SrZnAsH (R-3m)

This crystal was modelled from CaZnAsH (R-3m) by replacing Ca by Sr.

How was it computed?
r2SCAN: meta-GGA DFT (VASP), gave the structure
HSE06: hybrid DFT (VASP), at the r2SCAN geometry
PBEsol: plane-wave DFT (VASP), relaxed for itself
MACE-MPA-0: machine-learned potential, relaxed for itself

Computing times, on virtual CPUs of a shared Intel Xeon server
Method | k-points | One run
r2SCAN (VASP) | 7×7×7 | 3.1 min on 4 CPUs
PBEsol (VASP) | 7×7×7 | 2.2 min on 1 CPU
r2SCAN-L (VASP) | 7×7×7 | 30 min on 2 CPUs
HSE06 (VASP) | 4×4×4 | 4.8 min on 16 CPUs
MACE-MPA-0 | n/a | under 1 s on 1 CPU
One run is the wall time to compute the 8-atom cell from scratch, at fixed geometry with those k-points, plus any analysis of its bands, orbitals and charges, which differs between methods.

What does the calculation predict?
Property | r2SCAN | HSE06 | PBEsol | MACE-MPA-0
Band gap (eV) | 1.08 | 1.42 | 0.69 | n/a
Formation energy (eV/atom) | −0.834 | n/a | −0.698 | −0.716
Volume per atom (Å³) | 19.83 | n/a | 19.29 | 20.28
Bulk modulus (GPa) | n/a | n/a | n/a | 51
Harmonic-mean electron mass (m_e) | 0.397 | n/a | 0.381 | n/a
Harmonic-mean hole mass (m_e) | 0.22 | n/a | 0.20 | n/a

In r2SCAN the gap is indirect; the valence edge is mainly As p.

What is known of its stability?
At 0 K, MACE-MPA-0 finds no imaginary vibration in a supercell of 32 atoms.

Where are the atoms?
The crystal is trigonal (R-3m). Its primitive cell in POSCAR format:
SrZnAsH
1.0
-4.2164 0 0
2.1082 -3.6516 0
2.1082 1.2172 10.301
H Sr Zn As
2 2 2 2
Direct
0.381 0.1905 0.5715
0.619 0.8095 0.4285
0 0 0
0 0.5 0.5
0.4929 0.2464 0.7393
0.5071 0.7536 0.2607
0.7967 0.3983 0.195
0.2033 0.6017 0.805